MnPd2Al4 (R-3m)

MnPd2Al4 was modelled from MnNi2Al4 (R-3m) by replacing Ni by Pd.

Method
We optimised the atoms and lattice with plane-wave PBEsol in VASP, keeping the symmetry. We then ran the hybrid HSE06 (our DFT code) on the result. For comparison we relaxed it with the machine-learned potential PET-OMat-S.

Computing times, on virtual CPUs of a shared AMD EPYC server
Method | k-points | One run
PBEsol (VASP) | 12×12×12 | not given
r2SCAN (our DFT code) | 12×12×12 | 1.8 min on 1 CPU
HSE06 (our DFT code) | 10×10×10 | 3.4 min on 16 CPUs
HISS (our DFT code) | 10×10×10 | 3.6 min on 16 CPUs
PET-OMat-S | n/a | under 1 s on 1 CPU
PBEsol+DMFT (w2dynamics) | 10×10×10 | not given
One run is the wall time to compute the 7-atom cell from scratch, at fixed geometry with those k-points, plus any analysis of its bands, orbitals and charges, which differs between methods. DMFT's k-points and times are for primitive cells, which can have fewer atoms, and one run covers its bands and all the iterations of its loop.

The formation energy's elemental references include antiferromagnetic fcc Mn. The anisotropy is the energy with the spins across an axis, as a mean over such directions, less that with them along it. Here that axis is the crystal's main axis of symmetry. It is the spin-orbit part alone, with no dipolar or shape energy, for a perfectly ordered crystal at 0 K, from the magnetic force theorem on a finer k-mesh than the one listed (in the first method, 18×18×18). In tests on 17 metals, PBEsol gave the measured sign for 16, but came within a factor of two for only 10. HSE06 tends to make a metal's bands too wide and its moments too large, so a GGA is often nearer to measurement. The spins were started parallel, and another order may lie lower.

Properties
Method | Formation energy (eV/atom) | Spin moment per atom (μB) | Volume per atom (Å³) | Magnetocrystalline anisotropy (positive for an easy axis), in meV/atom
PBEsol | −0.604 | 0.26 | 14.79 | −0.025
HSE06 | n/a | 0.54 | n/a | n/a
PET-OMat-S | −0.614 | n/a | 15.22 | n/a

It has no band gap in PBEsol, and the states at the Fermi level are mainly Mn d. It has none in HSE06 or HISS either. Dynamical mean-field theory (PBEsol+DMFT in w2dynamics; U = 6 eV and J = 0.76 eV on Mn d) describes the paramagnet at 600 K. Such results depend on U and J. The paramagnet is a metal whose carriers scatter strongly off the large moments of Mn, so no mass enhancement is given. It has unscreened d moments of up to 2.1 μB.

Stability
At 0 K, PET-OMat-S finds no imaginary vibration in a supercell of 28 atoms.

Structure
Trigonal, R-3m (No. 166, hexagonal axes), with a = 4.203 Å, c = 20.301 Å
Al 6c (0, 0, 0.1274), 6c (0, 0, 0.3800)
Mn 3a (0, 0, 0)
Pd 6c (0, 0, 0.2524)